Relaxed structures: Pb2Sn4TeSSe4

In Pb2Sn4TeSSe4, a fraction x of the Pb atoms was replaced by Hg. Every composition used one cell of 12 atoms with 2 of these sites, and the atoms and the lattice relaxed.

Pb2Sn4TeSSe4 (Cmmm), unstable to distortion according to a learned potential, relaxed in r2SCAN (VASP):
{"group": "Cmmm", "cell": {"a": 6.126, "b": 18.285, "c": 6.125}, "sites": [["Pb", "2a", 0, 0, 0], ["Pb", "2c", 0, 0.5, 0.5], ["S", "2d", 0, 0, 0.5], ["Se", "4i", 0, 0.1675, 0], ["Se", "4j", 0, 0.3292, 0.5], ["Sn", "4i", 0, 0.3268, 0], ["Sn", "4j", 0, 0.1621, 0.5], ["Te", "2b", 0, 0.5, 0]]}

HgPbSn4TeSSe4 (Cmmm), unstable to distortion according to a learned potential, relaxed in PBEsol (GPAW):
{"group": "Cmmm", "cell": {"a": 5.877, "b": 17.876, "c": 6.027}, "sites": [["Hg", "2b", 0, 0.5, 0], ["Pb", "2d", 0, 0, 0.5], ["S", "2c", 0, 0.5, 0.5], ["Se", "4i", 0, 0.3341, 0], ["Se", "4j", 0, 0.1715, 0.5], ["Sn", "4i", 0, 0.173, 0], ["Sn", "4j", 0, 0.342, 0.5], ["Te", "2a", 0, 0, 0]]}

Hg2Sn4TeSSe4 (Cmmm), unstable to distortion according to a learned potential, relaxed in PBEsol (GPAW):
{"group": "Cmmm", "cell": {"a": 5.834, "b": 17.885, "c": 5.839}, "sites": [["Hg", "2b", 0, 0.5, 0], ["Hg", "2d", 0, 0, 0.5], ["S", "2c", 0, 0.5, 0.5], ["Se", "4i", 0, 0.3317, 0], ["Se", "4j", 0, 0.1725, 0.5], ["Sn", "4i", 0, 0.1722, 0], ["Sn", "4j", 0, 0.344, 0.5], ["Te", "2a", 0, 0, 0]]}
